Relaxed structures: WMo3Se6Te2

One point defect at a time was put into WMo3Se6Te2: Se vacancy (site 3 of 3); W-on-Mo antisite (site 1 of 2); Xe interstitial. The perfect cell has 36 atoms. Its lattice was held, and the atoms relaxed.

WMo3Se6Te2 (P-6m2), relaxed in r2SCAN+rVV10:
{"group": "P-6m2", "cell": {"a": 3.362, "c": 26.75}, "sites": [["Mo", "1b", 0, 0, 0.5], ["Mo", "2h", "1/3", "2/3", 0.2572], ["Se", "2g", 0, 0, 0.1959], ["Se", "2g", 0, 0, 0.3184], ["Se", "2h", "1/3", "2/3", 0.4387], ["Te", "2h", "1/3", "2/3", 0.07], ["W", "1a", 0, 0, 0]]}

A neutral Se vacancy (site 3 of 3) in WMo3Se6Te2 (P-6m2), 36-atom cell, relaxed in r2SCAN+rVV10:
{"group": "P31m", "cell": {"a": 5.822, "c": 26.75}, "sites": [["Mo", "1a", 0, 0, 0.2571], ["Mo", "1a", 0, 0, 0.7423], ["Mo", "2b", "1/3", "2/3", 0.2572], ["Mo", "2b", "1/3", "2/3", 0.7422], ["Mo", "3c", 0, 0.3394, 0.5006], ["Se", "1a", 0, 0, 0.4428], ["Se", "2b", "1/3", "2/3", 0.4386], ["Se", "2b", "1/3", "2/3", 0.5623], ["Se", "3c", 0, 0.3329, 0.6809], ["Se", "3c", 0, 0.333, 0.3185], ["Se", "3c", 0, 0.3335, 0.8035], ["Se", "3c", 0, 0.3335, 0.1959], ["Te", "1a", 0, 0, 0.0697], ["Te", "1a", 0, 0, 0.9296], ["Te", "2b", "1/3", "2/3", 0.0697], ["Te", "2b", "1/3", "2/3", 0.9296], ["W", "3c", 0, 0.3333, 0.9996]]}

A neutral Se vacancy (site 3 of 3) in WMo3Se6Te2 (P-6m2), 36-atom cell, relaxed in rVV10:
{"group": "P31m", "cell": {"a": 5.915, "c": 26.865}, "sites": [["Mo", "1a", 0, 0, 0.2574], ["Mo", "1a", 0, 0, 0.7418], ["Mo", "2b", "1/3", "2/3", 0.2575], ["Mo", "2b", "1/3", "2/3", 0.7418], ["Mo", "3c", 0, 0.3406, 0.5009], ["Se", "1a", 0, 0, 0.4425], ["Se", "2b", "1/3", "2/3", 0.4379], ["Se", "2b", "1/3", "2/3", 0.5634], ["Se", "3c", 0, 0.3329, 0.3196], ["Se", "3c", 0, 0.3329, 0.6797], ["Se", "3c", 0, 0.3334, 0.8039], ["Se", "3c", 0, 0.3335, 0.1954], ["Te", "1a", 0, 0, 0.0706], ["Te", "1a", 0, 0, 0.9286], ["Te", "2b", "1/3", "2/3", 0.0706], ["Te", "2b", "1/3", "2/3", 0.9287], ["W", "3c", 0, 0.3333, 0.9996]]}

A neutral W-on-Mo antisite (site 1 of 2) in WMo3Se6Te2 (P-6m2), 36-atom cell, relaxed in r2SCAN+rVV10:
{"group": "P-62m", "cell": {"a": 5.822, "c": 26.75}, "sites": [["Mo", "2d", "1/3", "2/3", 0.5], ["Mo", "6i", 0, "2/3", 0.2571], ["Se", "2e", 0, 0, 0.1958], ["Se", "2e", 0, 0, 0.3183], ["Se", "4h", "1/3", "2/3", 0.1958], ["Se", "4h", "1/3", "2/3", 0.3183], ["Se", "6i", 0, 0.6674, 0.4387], ["Te", "6i", 0, "2/3", 0.07], ["W", "1a", 0, 0, 0], ["W", "1b", 0, 0, 0.5], ["W", "2c", "1/3", "2/3", 0]]}

A neutral W-on-Mo antisite (site 1 of 2) in WMo3Se6Te2 (P-6m2), 36-atom cell, relaxed in rVV10:
{"group": "P-62m", "cell": {"a": 5.915, "c": 26.865}, "sites": [["Mo", "2d", "1/3", "2/3", 0.5], ["Mo", "6i", 0, "2/3", 0.2573], ["Se", "2e", 0, 0, 0.1952], ["Se", "2e", 0, 0, 0.3194], ["Se", "4h", "1/3", "2/3", 0.1952], ["Se", "4h", "1/3", "2/3", 0.3194], ["Se", "6i", 0, 0.6673, 0.4379], ["Te", "6i", 0, "2/3", 0.071], ["W", "1a", 0, 0, 0], ["W", "1b", 0, 0, 0.5], ["W", "2c", "1/3", "2/3", 0]]}

A neutral Xe interstitial in WMo3Se6Te2 (P-6m2), 36-atom cell, relaxed in r2SCAN+rVV10:
{"group": "P31m", "cell": {"a": 5.822, "c": 26.75}, "sites": [["Mo", "1a", 0, 0, 0.491], ["Mo", "1a", 0, 0, 0.7081], ["Mo", "2b", "1/3", "2/3", 0.4908], ["Mo", "2b", "1/3", "2/3", 0.7062], ["Mo", "3c", 0, 0.6665, 0.2696], ["Se", "1a", 0, 0, 0.2093], ["Se", "1a", 0, 0, 0.3298], ["Se", "2b", "1/3", "2/3", 0.2091], ["Se", "2b", "1/3", "2/3", 0.3298], ["Se", "3c", 0, 0.3309, 0.6468], ["Se", "3c", 0, 0.3421, 0.7671], ["Se", "3c", 0, 0.6662, 0.5508], ["Se", "3c", 0, 0.6669, 0.4305], ["Te", "3c", 0, 0.6586, 0.9663], ["Te", "3c", 0, 0.669, 0.1039], ["W", "1a", 0, 0, 0.0338], ["W", "2b", "1/3", "2/3", 0.0357], ["Xe", "1a", 0, 0, 0.8631]]}

A neutral Xe interstitial in WMo3Se6Te2 (P-6m2), 36-atom cell, relaxed in rVV10:
{"group": "P31m", "cell": {"a": 5.915, "c": 26.865}, "sites": [["Mo", "1a", 0, 0, 0.4915], ["Mo", "1a", 0, 0, 0.7093], ["Mo", "2b", "1/3", "2/3", 0.4913], ["Mo", "2b", "1/3", "2/3", 0.7072], ["Mo", "3c", 0, 0.6665, 0.2694], ["Se", "1a", 0, 0, 0.2085], ["Se", "1a", 0, 0, 0.3303], ["Se", "2b", "1/3", "2/3", 0.2083], ["Se", "2b", "1/3", "2/3", 0.3303], ["Se", "3c", 0, 0.3307, 0.6473], ["Se", "3c", 0, 0.3435, 0.7688], ["Se", "3c", 0, 0.6662, 0.5519], ["Se", "3c", 0, 0.6669, 0.4303], ["Te", "3c", 0, 0.6576, 0.9642], ["Te", "3c", 0, 0.6691, 0.1034], ["W", "1a", 0, 0, 0.0323], ["W", "2b", "1/3", "2/3", 0.0344], ["Xe", "1a", 0, 0, 0.8628]]}
